Relaxed structures: Se

A uniaxial stress strained pure Se along [100]. Positive strain is tensile. The atoms and the rest of the lattice relaxed, so that the only stress is the imposed one.

Se (C2221), unstable to distortion according to a learned potential, relaxed in rev-vdW-DF2 (VASP):
{"group": "C222_1", "cell": {"a": 5.385, "b": 8.929, "c": 4.698}, "sites": [["Se", "8c", 0.2031, 0.392, 0.3279]]}

Se (C2221), unstable to distortion according to a learned potential, relaxed in r2SCAN+D3(BJ) (GPAW) (doubtful: it relaxed to a cell whose proportions differ from the given one's by over 8%):
{"group": "C222_1", "cell": {"a": 5.457, "b": 8.469, "c": 5.01}, "sites": [["Se", "8c", 0.1938, 0.3949, 0.3307]]}

Se (C2221), -0.5% uniaxial strain along [100], relaxed in rev-vdW-DF2 (VASP):
{"group": "C222_1", "cell": {"a": 5.357, "b": 8.963, "c": 4.678}, "sites": [["Se", "8c", 0.2043, 0.1081, 0.6716]]}

Se (C2221), -0.5% uniaxial strain along [100], relaxed in r2SCAN+D3(BJ) (GPAW) (doubtful: it relaxed to a cell whose proportions differ from the given one's by over 8%):
{"group": "C222_1", "cell": {"a": 5.43, "b": 8.49, "c": 5.001}, "sites": [["Se", "8c", 0.1949, 0.105, 0.6694]]}

Se (C2221), +0.5% uniaxial strain along [100], relaxed in rev-vdW-DF2 (VASP):
{"group": "C222_1", "cell": {"a": 5.411, "b": 8.893, "c": 4.717}, "sites": [["Se", "8c", 0.202, 0.392, 0.3275]]}

Se (C2221), +0.5% uniaxial strain along [100], relaxed in r2SCAN+D3(BJ) (GPAW) (doubtful: it relaxed to a cell whose proportions differ from the given one's by over 8%):
{"group": "C222_1", "cell": {"a": 5.484, "b": 8.45, "c": 5.018}, "sites": [["Se", "8c", 0.1928, 0.1052, 0.6691]]}

Se (C2221), +1% uniaxial strain along [100], relaxed in rev-vdW-DF2 (VASP):
{"group": "C222_1", "cell": {"a": 5.438, "b": 8.858, "c": 4.737}, "sites": [["Se", "8c", 0.2009, 0.108, 0.6729]]}

Se (C2221), +1% uniaxial strain along [100], relaxed in r2SCAN+D3(BJ) (GPAW) (doubtful: it relaxed to a cell whose proportions differ from the given one's by over 8%):
{"group": "C222_1", "cell": {"a": 5.511, "b": 8.433, "c": 5.026}, "sites": [["Se", "8c", 0.1917, 0.1053, 0.669]]}

Se (C2221), +1% uniaxial strain along [100], other dimensions held, relaxed in rev-vdW-DF2 (VASP):
{"group": "C222_1", "cell": {"a": 5.438, "b": 8.927, "c": 4.7}, "sites": [["Se", "8c", 0.201, 0.108, 0.6724]]}

Se (C2221), +1% uniaxial strain along [100], other dimensions held, relaxed in r2SCAN+D3(BJ) (GPAW) (doubtful: it relaxed to a cell whose proportions differ from the given one's by over 8%):
{"group": "C222_1", "cell": {"a": 5.511, "b": 8.464, "c": 5.012}, "sites": [["Se", "8c", 0.1918, 0.1052, 0.669]]}
